Crystal record: In4AlAsBi4 (R3m)

In4AlAsBi4 was modelled from In4AlAsSb4 (R3m; itself made from InSb by substitution) by replacing Sb by Bi.

Method
Our DFT code relaxed the cell in r2SCAN, with our DFT code's soft PAW datasets, plane waves to 500 eV, Gaussian smearing of 0.02 eV. A copy was also relaxed with PBEsol (our DFT code).

Computing times, on virtual CPUs of a shared AMD EPYC server
Method | k-points | One run
r2SCAN (our DFT code) | 6×6×6 | 2.7 min on 1 CPU
PBEsol (our DFT code) | 6×6×6 | 82 s on 1 CPU
MS2 (VASP) | 6×6×6 | not given
HSE06 (our DFT code) | 3×3×3 | 90 s on 2 CPUs
r2SCANh+SOC (our DFT code) | 3×3×3 | 3.7 min on 8 CPUs
One run is the wall time to compute the 10-atom cell from scratch, at fixed geometry with those k-points, plus any analysis of its bands, orbitals and charges, which differs between methods.

For the thermal conductivity, force constants were fitted to randomly displaced supercells, with k-meshes of their own, for the phonons' Boltzmann equation with three-phonon, four-phonon and isotope scattering. The crystal is perfect, ordered and at its 0 K volume, and conduction and scattering by electrons are left out. With r2SCAN or PBEsol, half of about 90 measured crystals came within a fifth and nine in ten within a factor of 2, not counting the softest and most anharmonic, for which no value is given. Where a gap was too narrow for Born charges, long-range dipole forces are left out, which in tests changed a value by up to about 10%. A random alloy can conduct several times less than an ordered one, and tens of times less if its masses differ widely. A learned potential lacks long-range dipole forces, and is typically 10 to 25% from DFT.

Structure
The crystal is trigonal (R3m). Its primitive cell in extended XYZ format, in Å:
10
Lattice="2.3169 4.0131 0 -2.3169 4.0131 0 0 -2.6754 18.9151" pbc="T T T"
Al 0 0 0.016
As 0 0 8.482
In 0 2.675 15.109
In 0 0 11.137
In 0 5.351 7.768
In 0 2.675 3.789
Bi 0 5.351 16.175
Bi 0 2.675 12.208
Bi 0 5.351 4.842
Bi 0 2.675 0.863

Properties
Formation energy (eV/atom): r2SCAN gives −0.091, PBEsol gives 0.050
Volume per atom (Å³): r2SCAN gives 35.17, PBEsol gives 34.70
Mean lattice thermal conductivity at 300 K (W/(m K)): r2SCAN gives 4.3, PBEsol gives 2.5

It has no band gap in r2SCAN. The machine-learned potential PET-MAD-S 1.6+D3(BJ) disagrees on the mean lattice thermal conductivity at 300 K, giving 5.9 W/(m K).

Stability
At 0 K, r2SCAN finds no imaginary vibration at the zone centre.